Crystal record: NbMnAl (P63/mmc)

NbMnAl was modelled from NbMnGa (P63/mmc) by replacing Ga by Al.

Method
We optimised the atoms and lattice with plane-wave PBEsol in VASP, keeping the symmetry. We then ran the hybrid HSE06 (our DFT code) on the result.

Computing times, on virtual CPUs of a shared AMD EPYC server
Method | k-points | One run
PBEsol (VASP) | 10×10×7 | not given
r2SCAN (our DFT code) | 10×10×7 | 37 s on 1 CPU
HSE06 (our DFT code) | 8×8×6 | 42 s on 6 CPUs
HISS (our DFT code) | 8×8×6 | 41 s on 6 CPUs
PBEsol+DMFT (w2dynamics) | 14×14×10 | not given
One run is the wall time to compute the 6-atom cell from scratch, at fixed geometry with those k-points, plus any analysis of its bands, orbitals and charges, which differs between methods. DMFT's k-points and times are for primitive cells, which can have fewer atoms, and one run covers its bands and all the iterations of its loop.

PBEsol: This metal's phonons change too much with the k-mesh or smearing to give. The formation energy's elemental references include antiferromagnetic fcc Mn. The anisotropy is the energy with the spins across an axis, as a mean over such directions, less that with them along it. Here that axis is the crystal's main axis of symmetry. It is the spin-orbit part alone, with no dipolar or shape energy, for a perfectly ordered crystal at 0 K, from the magnetic force theorem on a finer k-mesh than the one listed (in the first method, 17×17×12). In tests on 17 metals, PBEsol gave the measured sign for 16, but came within a factor of two for only 10. HSE06 tends to make a metal's bands too wide and its moments too large, so a GGA is often nearer to measurement. Bulk NbMnAl was computed with parallel spins. At its relaxed geometry under PBEsol, the lower of two antiparallel starts ends about 105 meV per magnetic atom higher, and no other order was tried. The k-mesh alone can make changes of about 3% in the density of states, so its trend here is hardly resolved.

Structure
The crystal is hexagonal (P63/mmc). Its primitive cell in POSCAR format:
NbMnAl
1.0
4.3918 0 0
-2.1959 3.8035 0
0 0 5.2616
Mn Al Nb
2 2 2
Direct
0.3333 0.6667 0.25
0.6667 0.3333 0.75
0.3333 0.6667 0.75
0.6667 0.3333 0.25
0 0 0
0 0 0.5

Stability
At 0 K, r2SCAN in our DFT code finds no imaginary vibration at the zone centre, though the machine-learned potential MACE-MPA-0 finds it unstable, with imaginary vibration at the zone centre (down to 78i cm⁻¹).

Properties
Property | Method and value
Formation energy (eV/atom) | PBEsol gives −0.170
Spin moment per atom (μB) | PBEsol gives 0.67, HSE06 gives 0.90
Volume per atom (Å³) | PBEsol gives 14.65
Magnetocrystalline anisotropy (positive for an easy axis), in meV/atom | PBEsol gives 0.026

It has no band gap in PBEsol, and the states at the Fermi level are mainly Mn d and Nb d. It has none in HSE06 or HISS either. Dynamical mean-field theory (PBEsol+DMFT in w2dynamics; U = 6 eV and J = 0.76 eV on Mn d; U = 3 eV and J = 0.48 eV on Nb d) describes the paramagnet at 600 K. Such results depend on U and J. The paramagnet is a bad metal, in which d electrons of Mn scatter too strongly to form quasiparticles, so it has no mass enhancement. It has unscreened d moments of up to 2.1 μB.